Relaxed structures: InB3P2As2

In InB3P2As2, every P atom was replaced by N or Sb. Each began in the structure of InB3P2As2, and the atoms and the lattice relaxed within its symmetry.

InB3P2As2 (Amm2), relaxed in optB88-vdW (VASP):
{"group": "Amm2", "cell": {"a": 3.535, "b": 7.214, "c": 10.359}, "sites": [["As", "4e", 0.5, 0.224, 0.6373], ["B", "2b", 0.5, 0, 0.4983], ["B", "4d", 0, 0.2379, 0.753], ["In", "2b", 0.5, 0, 0.9986], ["P", "2a", 0, 0, 0.3786], ["P", "2a", 0, 0, 0.8439]]}

InB3P2As2 (Amm2), relaxed in TM (VASP):
{"group": "Amm2", "cell": {"a": 3.477, "b": 7.123, "c": 10.233}, "sites": [["As", "4e", 0.5, 0.2234, 0.6378], ["B", "2b", 0.5, 0, 0.4982], ["B", "4d", 0, 0.2412, 0.7534], ["In", "2b", 0.5, 0, 0.999], ["P", "2a", 0, 0, 0.3781], ["P", "2a", 0, 0, 0.8423]]}

InB3P2As2 (Amm2), relaxed in HSE12s (our DFT code):
{"group": "Amm2", "cell": {"a": 3.501, "b": 7.128, "c": 10.238}, "sites": [["As", "4e", 0.5, 0.2245, 0.6375], ["B", "2b", 0.5, 0, 0.4992], ["B", "4d", 0, 0.2402, 0.7527], ["In", "2b", 0.5, 0, 0.9982], ["P", "2a", 0, 0, 0.3783], ["P", "2a", 0, 0, 0.844]]}

InB3P2As2 (Amm2), relaxed in LDA (CP2K):
{"group": "Amm2", "cell": {"a": 3.466, "b": 7.086, "c": 10.165}, "sites": [["As", "4e", 0.5, 0.2233, 0.6377], ["B", "2b", 0.5, 0, 0.4982], ["B", "4d", 0, 0.2405, 0.7534], ["In", "2b", 0.5, 0, 0.9989], ["P", "2a", 0, 0, 0.378], ["P", "2a", 0, 0, 0.8428]]}

InB3N2As2 (Amm2), unstable to distortion according to a learned potential, relaxed in HSE06 (our DFT code) (doubtful: it relaxed to a cell whose proportions differ from the given one's by over 8%):
{"group": "Amm2", "cell": {"a": 2.713, "b": 10.076, "c": 10.354}, "sites": [["As", "4e", 0.5, 0.2009, 0.6433], ["B", "2b", 0.5, 0, 0.3948], ["B", "4d", 0, 0.1057, 0.7581], ["In", "2b", 0.5, 0, 0.0745], ["N", "2a", 0, 0, 0.3866], ["N", "2a", 0, 0, 0.8413]]}

InB3Sb2As2 (Amm2), relaxed in optB88-vdW (VASP):
{"group": "Amm2", "cell": {"a": 3.677, "b": 7.843, "c": 11.104}, "sites": [["As", "4e", 0.5, 0.2183, 0.6337], ["B", "2b", 0.5, 0, 0.5109], ["B", "4d", 0, 0.2413, 0.7395], ["In", "2b", 0.5, 0, 0.0224], ["Sb", "2a", 0, 0, 0.3736], ["Sb", "2a", 0, 0, 0.8467]]}

InB3Sb2As2 (Amm2), relaxed in TM (VASP):
{"group": "Amm2", "cell": {"a": 3.497, "b": 7.993, "c": 10.688}, "sites": [["As", "4e", 0.5, 0.2079, 0.63], ["B", "2b", 0.5, 0, 0.505], ["B", "4d", 0, 0.2362, 0.74], ["In", "2b", 0.5, 0, 0.0433], ["Sb", "2a", 0, 0, 0.363], ["Sb", "2a", 0, 0, 0.8486]]}

InB3Sb2As2 (Amm2), relaxed in HSE06 (our DFT code):
{"group": "Amm2", "cell": {"a": 3.623, "b": 7.743, "c": 10.95}, "sites": [["As", "4e", 0.5, 0.219, 0.6337], ["B", "2b", 0.5, 0, 0.5114], ["B", "4d", 0, 0.2425, 0.7399], ["In", "2b", 0.5, 0, 0.0221], ["Sb", "2a", 0, 0, 0.3734], ["Sb", "2a", 0, 0, 0.8458]]}

InB3Sb2As2 (Amm2), relaxed in HSE12s (our DFT code):
{"group": "Amm2", "cell": {"a": 3.616, "b": 7.737, "c": 10.941}, "sites": [["As", "4e", 0.5, 0.2191, 0.6337], ["B", "2b", 0.5, 0, 0.5115], ["B", "4d", 0, 0.2426, 0.7399], ["In", "2b", 0.5, 0, 0.0222], ["Sb", "2a", 0, 0, 0.3735], ["Sb", "2a", 0, 0, 0.8456]]}

InB3Sb2As2 (Amm2), relaxed in LDA (CP2K):
{"group": "Amm2", "cell": {"a": 3.573, "b": 7.728, "c": 10.824}, "sites": [["As", "4e", 0.5, 0.2167, 0.6336], ["B", "2b", 0.5, 0, 0.5104], ["B", "4d", 0, 0.2416, 0.7399], ["In", "2b", 0.5, 0, 0.025], ["Sb", "2a", 0, 0, 0.3721], ["Sb", "2a", 0, 0, 0.8456]]}
